Relaxed structures: Fe2Co2BC

A uniaxial stress strained Fe2Co2BC along [100]. Positive strain is tensile. Indices refer to the conventional cell of the ordered crystal (Pm). The atoms and the rest of the lattice relaxed, so that the only stress is the imposed one.

Fe2Co2BC (Pm), -3% uniaxial strain along [100], spin-polarized, relaxed in PBEsol (VASP):
{"group": "Pm", "cell": {"a": 4.225, "b": 2.868, "c": 4.545, "beta": 90.4}, "sites": [["B", "1a", 0.9959, 0, 0.9894], ["C", "1b", 0.4968, 0.5, 0.5088], ["Co", "1a", 0.2507, 0, 0.6346], ["Co", "1b", 0.7346, 0.5, 0.856], ["Fe", "1a", 0.7546, 0, 0.3638], ["Fe", "1b", 0.2675, 0.5, 0.1474]]}

Fe2Co2BC (Pm), -1.5% uniaxial strain along [100], spin-polarized, relaxed in PBEsol (VASP):
{"group": "Pm", "cell": {"a": 4.29, "b": 2.854, "c": 4.507, "beta": 90.56}, "sites": [["B", "1a", 0.9963, 0, 0.9891], ["C", "1b", 0.4971, 0.5, 0.5088], ["Co", "1a", 0.2514, 0, 0.6332], ["Co", "1b", 0.7335, 0.5, 0.8585], ["Fe", "1a", 0.7539, 0, 0.3653], ["Fe", "1b", 0.2679, 0.5, 0.1452]]}

Fe2Co2BC (Pm), +1.5% uniaxial strain along [100], spin-polarized, relaxed in PBEsol (VASP):
{"group": "Pm", "cell": {"a": 4.421, "b": 2.827, "c": 4.436, "beta": 90.99}, "sites": [["B", "1a", 0.9967, 0, 0.988], ["C", "1b", 0.4976, 0.5, 0.5084], ["Co", "1a", 0.2536, 0, 0.6312], ["Co", "1b", 0.7311, 0.5, 0.8634], ["Fe", "1a", 0.7526, 0, 0.3681], ["Fe", "1b", 0.2684, 0.5, 0.1409]]}

Fe2Co2BC (Pm), +3% uniaxial strain along [100], spin-polarized, relaxed in PBEsol (VASP):
{"group": "Pm", "cell": {"a": 4.399, "b": 2.815, "c": 4.486, "beta": 91.31}, "sites": [["B", "1a", 0.9862, 0, 0.9963], ["C", "1b", 0.5075, 0.5, 0.4985], ["Co", "1a", 0.6305, 0, 0.2559], ["Co", "1b", 0.8669, 0.5, 0.7287], ["Fe", "1a", 0.3701, 0, 0.753], ["Fe", "1b", 0.1388, 0.5, 0.2676]]}

Fe2Co2BC (Pm), +3% uniaxial strain along [100], other dimensions held, spin-polarized, relaxed in PBEsol (VASP):
{"group": "Pm", "cell": {"a": 4.471, "b": 2.84, "c": 4.486, "beta": 90.79}, "sites": [["B", "1a", 0.9875, 0, 0.9968], ["C", "1b", 0.5094, 0.5, 0.4975], ["Co", "1a", 0.6321, 0, 0.2561], ["Co", "1b", 0.8622, 0.5, 0.7323], ["Fe", "1a", 0.3668, 0, 0.7497], ["Fe", "1b", 0.1419, 0.5, 0.2676]]}
